Relaxed structures: Ga4AlP2As3

In Ga4AlP2As3, every P atom was replaced by N or Sb. Each began in the structure of Ga4AlP2As3, and the atoms and the lattice relaxed within its symmetry.

Ga4AlP2As3 (Imm2), relaxed in PBEsol (VASP):
{"group": "Imm2", "cell": {"a": 3.948, "b": 3.948, "c": 27.828}, "sites": [["Al", "2b", 0, 0.5, 0.1956], ["As", "2a", 0, 0, 0.2472], ["As", "2a", 0, 0, 0.4529], ["As", "2a", 0, 0, 0.8502], ["Ga", "2b", 0, 0.5, 0.0044], ["Ga", "2b", 0, 0.5, 0.4016], ["Ga", "2b", 0, 0.5, 0.5997], ["Ga", "2b", 0, 0.5, 0.7987], ["P", "2a", 0, 0, 0.052], ["P", "2a", 0, 0, 0.6477]]}

Ga4AlN2As3 (Imm2), relaxed in PBEsol (VASP):
{"group": "Imm2", "cell": {"a": 3.705, "b": 3.723, "c": 25.001}, "sites": [["Al", "2a", 0, 0, 0.169], ["As", "2b", 0, 0.5, 0.2297], ["As", "2b", 0, 0.5, 0.4689], ["As", "2b", 0, 0.5, 0.8492], ["Ga", "2a", 0, 0, 0.0288], ["Ga", "2a", 0, 0, 0.4091], ["Ga", "2a", 0, 0, 0.6019], ["Ga", "2a", 0, 0, 0.7891], ["N", "2b", 0, 0.5, 0.0682], ["N", "2b", 0, 0.5, 0.6362]]}

Ga4AlSb2As3 (Imm2), relaxed in PBEsol (VASP):
{"group": "Imm2", "cell": {"a": 4.146, "b": 4.149, "c": 29.148}, "sites": [["Al", "2a", 0, 0, 0.791], ["As", "2b", 0, 0.5, 0.0558], ["As", "2b", 0, 0.5, 0.244], ["As", "2b", 0, 0.5, 0.6497], ["Ga", "2a", 0, 0, 0.0087], ["Ga", "2a", 0, 0, 0.1967], ["Ga", "2a", 0, 0, 0.4005], ["Ga", "2a", 0, 0, 0.6028], ["Sb", "2b", 0, 0.5, 0.4545], ["Sb", "2b", 0, 0.5, 0.8463]]}
